Tetragonal Hf3TaIn8 from first principles

Hf3TaIn8 was built from HfIn2 (P4/mmm) by replacing 25% of the Hf by Ta in an ordered pattern.

How was it computed?
r2SCAN: meta-GGA DFT (our DFT code), gave the structure
PBEsol: plane-wave DFT (our DFT code), relaxed for itself
MACE-MPA-0: machine-learned potential, relaxed for itself
rev-vdW-DF2: plane-wave DFT (VASP), at the r2SCAN geometry

Computing times, on virtual CPUs of a shared AMD EPYC server
Method | k-points | One run
r2SCAN (our DFT code) | 6×6×6 | 94 s on 1 CPU
PBEsol (our DFT code) | 6×6×6 | 62 s on 1 CPU
rev-vdW-DF2 (VASP) | 6×6×6 | not given
r2SCAN+SOC (our DFT code) | 6×6×6 | 86 s on 4 CPUs
HSE03 (our DFT code) | 6×6×6 | 52 s on 16 CPUs
MACE-MPA-0 | n/a | under 1 s on 1 CPU
One run is the wall time to compute the 12-atom cell from scratch, at fixed geometry with those k-points, plus any analysis of its bands, orbitals and charges, which differs between methods.

The density of states is a broadened average over interpolated bands, and can be 20% or more from the value at the Fermi level itself.

Where are the atoms?
data_Hf3TaIn8
_symmetry_space_group_name_H-M 'I4/mmm'
_symmetry_Int_Tables_number 139
_cell_length_a 6.12
_cell_length_b 6.12
_cell_length_c 14.624
_cell_angle_alpha 90
_cell_angle_beta 90
_cell_angle_gamma 90
loop_
_atom_site_label
_atom_site_fract_x
_atom_site_fract_y
_atom_site_fract_z
In1 0.2483 0.2483 0.152
Ta1 0 0 0
Hf1 0 0.5 0
Hf2 0 0 0.5

What does the calculation predict?
Method | Formation energy (eV/atom) | Volume per atom (Å³) | Bulk modulus (GPa) | Density of states within 0.4 eV of E_F (states/eV per atom)
r2SCAN | −0.123 | 22.82 | n/a | 0.54
PBEsol | −0.080 | 22.23 | 87 | 0.58
MACE-MPA-0 | −0.024 | 23.01 | 83 | n/a
rev-vdW-DF2 | n/a | n/a | n/a | 0.60

It has no band gap in r2SCAN, and the states at the Fermi level are mainly Hf d and In p. It has none in HSE03 either.

What is known of its stability?
At 0 K, r2SCAN finds no imaginary vibration at the zone centre.